Relaxed structures: PtAg2Cu3

In PtAg2Cu3, every Cu atom was replaced by Ir or Au. Each began in the structure of PtAg2Cu3, and the atoms and the lattice relaxed within its symmetry.

PtAg2Au3 (P4mm), held on the lattice of PtAg2Cu3, relaxed in LDA (VASP):
{"group": "P4mm", "cell": {"a": 2.78, "c": 10.327}, "sites": [["Ag", "1a", 0, 0, 0.0022], ["Ag", "1b", 0.5, 0.5, 0.1607], ["Au", "1a", 0, 0, 0.3267], ["Au", "1a", 0, 0, 0.6712], ["Au", "1b", 0.5, 0.5, 0.4996], ["Pt", "1b", 0.5, 0.5, 0.8396]]}
